Relaxed structures: TiNiSi4

A uniaxial stress strained TiNiSi4 along [11-20]. Positive strain is tensile. Indices refer to the conventional cell of the ordered crystal (R-3m). The atoms and the rest of the lattice relaxed, so that the only stress is the imposed one.

TiNiSi4 (R-3m), relaxed in HSE06 (our DFT code):
{"group": "R-3m", "cell": {"a": 3.644, "c": 22.642}, "sites": [["Ni", "3b", 0, 0, 0.5], ["Si", "6c", 0, 0, 0.1209], ["Si", "6c", 0, 0, 0.3995], ["Ti", "3a", 0, 0, 0]]}

TiNiSi4 (R-3m), relaxed in LDA (CP2K):
{"group": "R-3m", "cell": {"a": 3.607, "c": 22.452}, "sites": [["Ni", "3b", 0, 0, 0.5], ["Si", "6c", 0, 0, 0.1211], ["Si", "6c", 0, 0, 0.3992], ["Ti", "3a", 0, 0, 0]]}

TiNiSi4 (R-3m), -1.5% uniaxial strain along [11-20], relaxed in r2SCAN (our DFT code):
{"group": "C2/m", "cell": {"a": 6.38, "b": 3.603, "c": 7.881, "beta": 105.94}, "sites": [["Ni", "2d", 0, 0.5, 0.5], ["Si", "4i", 0.1012, 0.5, 0.8003], ["Si", "4i", 0.123, 0, 0.3624], ["Ti", "2a", 0, 0, 0]]}

TiNiSi4 (R-3m), -1.5% uniaxial strain along [11-20], relaxed in PBEsol (our DFT code):
{"group": "C2/m", "cell": {"a": 6.355, "b": 3.587, "c": 7.86, "beta": 105.93}, "sites": [["Ni", "2d", 0, 0.5, 0.5], ["Si", "4i", 0.1022, 0.5, 0.8024], ["Si", "4i", 0.1231, 0, 0.3626], ["Ti", "2a", 0, 0, 0]]}

TiNiSi4 (R-3m), -1.5% uniaxial strain along [11-20], relaxed in HSE06 (our DFT code):
{"group": "C2/m", "cell": {"a": 6.36, "b": 3.589, "c": 7.862, "beta": 105.95}, "sites": [["Ni", "2d", 0, 0.5, 0.5], ["Si", "4i", 0.1016, 0.5, 0.8014], ["Si", "4i", 0.123, 0, 0.3623], ["Ti", "2a", 0, 0, 0]]}

TiNiSi4 (R-3m), -1.5% uniaxial strain along [11-20], relaxed in LDA (CP2K):
{"group": "C2/m", "cell": {"a": 6.292, "b": 3.553, "c": 7.796, "beta": 105.89}, "sites": [["Ni", "2d", 0, 0.5, 0.5], ["Si", "4i", 0.1022, 0.5, 0.8023], ["Si", "4i", 0.1232, 0, 0.363], ["Ti", "2a", 0, 0, 0]]}

TiNiSi4 (R-3m), -0.75% uniaxial strain along [11-20], relaxed in r2SCAN (our DFT code):
{"group": "C2/m", "cell": {"a": 6.356, "b": 3.63, "c": 7.869, "beta": 105.77}, "sites": [["Ni", "2d", 0, 0.5, 0.5], ["Si", "4i", 0.1006, 0.5, 0.8004], ["Si", "4i", 0.1219, 0, 0.3624], ["Ti", "2a", 0, 0, 0]]}

TiNiSi4 (R-3m), -0.75% uniaxial strain along [11-20], relaxed in PBEsol (our DFT code):
{"group": "C2/m", "cell": {"a": 6.33, "b": 3.614, "c": 7.848, "beta": 105.75}, "sites": [["Ni", "2d", 0, 0.5, 0.5], ["Si", "4i", 0.1015, 0.5, 0.8025], ["Si", "4i", 0.122, 0, 0.3627], ["Ti", "2a", 0, 0, 0]]}

TiNiSi4 (R-3m), -0.75% uniaxial strain along [11-20], relaxed in HSE06 (our DFT code):
{"group": "C2/m", "cell": {"a": 6.336, "b": 3.616, "c": 7.849, "beta": 105.77}, "sites": [["Ni", "2d", 0, 0.5, 0.5], ["Si", "4i", 0.101, 0.5, 0.8014], ["Si", "4i", 0.1219, 0, 0.3625], ["Ti", "2a", 0, 0, 0]]}

TiNiSi4 (R-3m), -0.75% uniaxial strain along [11-20], relaxed in LDA (CP2K):
{"group": "C2/m", "cell": {"a": 6.269, "b": 3.58, "c": 7.784, "beta": 105.71}, "sites": [["Ni", "2d", 0, 0.5, 0.5], ["Si", "4i", 0.1015, 0.5, 0.8024], ["Si", "4i", 0.1221, 0, 0.3631], ["Ti", "2a", 0, 0, 0]]}

TiNiSi4 (R-3m), +0.75% uniaxial strain along [11-20], relaxed in r2SCAN (our DFT code):
{"group": "C2/m", "cell": {"a": 6.313, "b": 3.685, "c": 7.843, "beta": 105.43}, "sites": [["Ni", "2d", 0, 0.5, 0.5], ["Si", "4i", 0.0996, 0.5, 0.8005], ["Si", "4i", 0.1199, 0, 0.3626], ["Ti", "2a", 0, 0, 0]]}

TiNiSi4 (R-3m), +0.75% uniaxial strain along [11-20], relaxed in PBEsol (our DFT code):
{"group": "C2/m", "cell": {"a": 6.286, "b": 3.669, "c": 7.817, "beta": 105.4}, "sites": [["Ni", "2d", 0, 0.5, 0.5], ["Si", "4i", 0.1002, 0.5, 0.8026], ["Si", "4i", 0.1199, 0, 0.363], ["Ti", "2a", 0, 0, 0]]}

TiNiSi4 (R-3m), +0.75% uniaxial strain along [11-20], relaxed in HSE06 (our DFT code):
{"group": "C2/m", "cell": {"a": 6.287, "b": 3.671, "c": 7.82, "beta": 105.39}, "sites": [["Ni", "2d", 0, 0.5, 0.5], ["Si", "4i", 0.0999, 0.5, 0.8016], ["Si", "4i", 0.1199, 0, 0.3629], ["Ti", "2a", 0, 0, 0]]}

TiNiSi4 (R-3m), +0.75% uniaxial strain along [11-20], relaxed in LDA (CP2K):
{"group": "C2/m", "cell": {"a": 6.225, "b": 3.634, "c": 7.757, "beta": 105.38}, "sites": [["Ni", "2d", 0, 0.5, 0.5], ["Si", "4i", 0.1001, 0.5, 0.8025], ["Si", "4i", 0.1201, 0, 0.3634], ["Ti", "2a", 0, 0, 0]]}

TiNiSi4 (R-3m), +1.5% uniaxial strain along [11-20], relaxed in r2SCAN (our DFT code):
{"group": "C2/m", "cell": {"a": 6.293, "b": 3.713, "c": 7.827, "beta": 105.26}, "sites": [["Ni", "2d", 0, 0.5, 0.5], ["Si", "4i", 0.0991, 0.5, 0.8006], ["Si", "4i", 0.1189, 0, 0.3629], ["Ti", "2a", 0, 0, 0]]}

TiNiSi4 (R-3m), +1.5% uniaxial strain along [11-20], relaxed in PBEsol (our DFT code):
{"group": "C2/m", "cell": {"a": 6.262, "b": 3.696, "c": 7.804, "beta": 105.21}, "sites": [["Ni", "2d", 0, 0.5, 0.5], ["Si", "4i", 0.0995, 0.5, 0.8027], ["Si", "4i", 0.1189, 0, 0.3631], ["Ti", "2a", 0, 0, 0]]}

TiNiSi4 (R-3m), +1.5% uniaxial strain along [11-20], relaxed in HSE06 (our DFT code):
{"group": "C2/m", "cell": {"a": 6.264, "b": 3.698, "c": 7.806, "beta": 105.21}, "sites": [["Ni", "2d", 0, 0.5, 0.5], ["Si", "4i", 0.0994, 0.5, 0.8016], ["Si", "4i", 0.1189, 0, 0.363], ["Ti", "2a", 0, 0, 0]]}

TiNiSi4 (R-3m), +1.5% uniaxial strain along [11-20], relaxed in LDA (CP2K):
{"group": "C2/m", "cell": {"a": 6.205, "b": 3.661, "c": 7.742, "beta": 105.22}, "sites": [["Ni", "2d", 0, 0.5, 0.5], ["Si", "4i", 0.0994, 0.5, 0.8026], ["Si", "4i", 0.1192, 0, 0.3636], ["Ti", "2a", 0, 0, 0]]}

TiNiSi4 (R-3m), +1.5% uniaxial strain along [11-20], other dimensions held, relaxed in r2SCAN (our DFT code):
{"group": "C2/m", "cell": {"a": 6.335, "b": 3.713, "c": 7.854, "beta": 105.6}, "sites": [["Ni", "2d", 0, 0.5, 0.5], ["Si", "4i", 0.0994, 0.5, 0.8004], ["Si", "4i", 0.1197, 0, 0.3628], ["Ti", "2a", 0, 0, 0]]}

TiNiSi4 (R-3m), +1.5% uniaxial strain along [11-20], other dimensions held, relaxed in PBEsol (our DFT code):
{"group": "C2/m", "cell": {"a": 6.308, "b": 3.696, "c": 7.832, "beta": 105.57}, "sites": [["Ni", "2d", 0, 0.5, 0.5], ["Si", "4i", 0.0999, 0.5, 0.8025], ["Si", "4i", 0.1197, 0, 0.3631], ["Ti", "2a", 0, 0, 0]]}

TiNiSi4 (R-3m), +1.5% uniaxial strain along [11-20], other dimensions held, relaxed in HSE06 (our DFT code):
{"group": "C2/m", "cell": {"a": 6.311, "b": 3.698, "c": 7.834, "beta": 105.58}, "sites": [["Ni", "2d", 0, 0.5, 0.5], ["Si", "4i", 0.0997, 0.5, 0.8014], ["Si", "4i", 0.1197, 0, 0.363], ["Ti", "2a", 0, 0, 0]]}

TiNiSi4 (R-3m), +1.5% uniaxial strain along [11-20], other dimensions held, relaxed in LDA (CP2K):
{"group": "C2/m", "cell": {"a": 6.248, "b": 3.661, "c": 7.768, "beta": 105.55}, "sites": [["Ni", "2d", 0, 0.5, 0.5], ["Si", "4i", 0.0998, 0.5, 0.8024], ["Si", "4i", 0.1199, 0, 0.3636], ["Ti", "2a", 0, 0, 0]]}
